Relaxed structures: Mg2CdSnO4

One point defect at a time was put into Mg2CdSnO4: O vacancy (next to 2 Cd, 1 Mg and 1 Sn); O vacancy (next to 1 Cd, 1 Mg and 2 Sn). The perfect cell has 32 atoms. Its lattice was held, and the atoms relaxed.

A neutral O vacancy (next to 2 Cd, 1 Mg and 1 Sn) in Mg2CdSnO4 (Pm), 32-atom cell, relaxed in rev-vdW-DF2 (VASP):
31
Lattice="0 -8.0731 0 -6.9736 -4.0365 -0.593 -3.9287 0 -7.6829" pbc="T T T"
O -9.224 -10.091 -6.566
O -9.284 -6.055 -6.55
Cd -8.299 -8.06 -6.416
Cd -8.299 -4.05 -6.416
O -5.864 -6.055 -6.273
Cd -5.012 -8.47 -6.132
Cd -5.012 -3.639 -6.132
O -7.603 -7.966 -4.212
Sn -6.381 -6.055 -4.187
O -7.603 -4.144 -4.212
O -4.088 -8.051 -4.012
O -4.088 -4.058 -4.012
Sn -6.713 -10.091 -3.902
Sn -3.049 -6.055 -3.858
Sn -2.982 -2.018 -3.825
Mg -4.588 -8.062 -1.945
Mg -4.588 -4.047 -1.945
O -4.598 -10.091 -1.836
O -4.441 -6.055 -1.736
Mg -1.046 -8.134 -1.539
Mg -1.046 -3.976 -1.539
O -0.971 -6.055 -1.444
O -1.033 -2.018 -1.313
O -6.391 -8.074 -0.863
O -6.391 -4.036 -0.863
Mg -6.232 -6.055 -0.761
Mg -6.316 -10.091 -0.645
O -2.95 -8.098 -0.599
O -2.95 -4.012 -0.599
Mg -2.914 -2.018 -0.65
Mg -2.79 -6.055 -0.461

A neutral O vacancy (next to 1 Cd, 1 Mg and 2 Sn) in Mg2CdSnO4 (Pm), 32-atom cell, relaxed in rev-vdW-DF2 (VASP):
31
Lattice="0 -8.0731 0 -6.9736 -4.0365 -0.593 -3.9287 0 -7.6829" pbc="T T T"
O -9.361 -10.027 -6.566
O -9.361 -6.119 -6.566
Cd -8.231 -8.073 -6.364
Cd -8.158 -4.037 -6.447
O -6.35 -5.757 -6.229
Cd -4.874 -4.037 -6.171
O -6.35 -2.316 -6.229
Cd -4.756 -8.073 -5.908
O -7.607 -8.073 -4.222
Sn -6.525 -10.113 -4.098
Sn -6.525 -6.033 -4.098
O -7.564 -4.037 -4.146
Sn -3.184 -6.148 -3.966
O -3.956 -4.037 -4.012
Sn -3.184 -1.925 -3.966
Mg -4.519 -4.037 -1.959
O -4.482 -10.038 -1.735
O -4.482 -6.108 -1.735
Mg -4.549 -8.073 -1.629
Mg -1.051 -4.037 -1.616
Mg -1.024 -8.073 -1.535
O -0.962 -6.057 -1.429
O -0.962 -2.016 -1.429
O -6.322 -4.037 -0.94
Mg -6.252 -10.121 -0.762
O -6.449 -8.073 -0.828
Mg -6.252 -6.025 -0.762
O -2.903 -4.037 -0.787
O -2.863 -8.073 -0.505
Mg -2.785 -6.029 -0.524
Mg -2.785 -2.044 -0.524
